Computed properties of Ni4Co (I4/m)

Ni4Co was modelled from Fe4Co (I4/m; itself made from Fe by substitution) by replacing Fe by Ni.

Method
PBEsol: plane-wave DFT (VASP), gave the structure
SevenNet-l3i5: machine-learned potential, relaxed for itself

Computing times, on virtual CPUs of a shared Intel Xeon server
Method | k-points | One run
PBEsol (VASP) | 14×14×14 | 2 min on 8 CPUs
revTPSS (VASP) | 14×14×14 | 5.5 min on 16 CPUs
SevenNet-l3i5 | n/a | under 1 s on 1 CPU
One run is the wall time to compute the 5-atom cell from scratch, at fixed geometry with those k-points, plus any analysis of its bands, orbitals and charges, which differs between methods.

The cell's proportions changed by 41% as it relaxed. The density of states is a broadened average over interpolated bands, and can be 20% or more from the value at the Fermi level itself. Bulk Ni4Co (Ni4Co) was computed with parallel spins. At its relaxed geometry under PBEsol, the lower of two antiparallel starts ends about 55 meV per magnetic atom higher, and no other order was tried.

Structure
The crystal is tetragonal (I4/m). Its primitive cell in extended XYZ format, in Å:
5
Lattice="-2.7383 2.7383 1.7278 2.7383 -2.7383 1.7278 2.7383 2.7383 -1.7278" pbc="T T T"
Ni 1.638 0.554 1.728
Ni 3.292 1.1 0
Ni -0.554 1.638 1.728
Ni 1.1 2.185 0
Co 0 0 0

Stability
At 0 K, SevenNet-l3i5 finds no imaginary vibration in a supercell of 40 atoms.

Properties
Property | PBEsol | SevenNet-l3i5
Formation energy (eV/atom) | −0.002 | 0.002
Spin moment per atom (μB) | 0.82 | n/a
Volume per atom (Å³) | 10.36 | 10.82
Bulk modulus (GPa) | n/a | 222
Density of states within 0.4 eV of E_F (states/eV per atom) | 1.33 | n/a

It has no band gap in PBEsol, and the states at the Fermi level are mainly Ni d and Co d.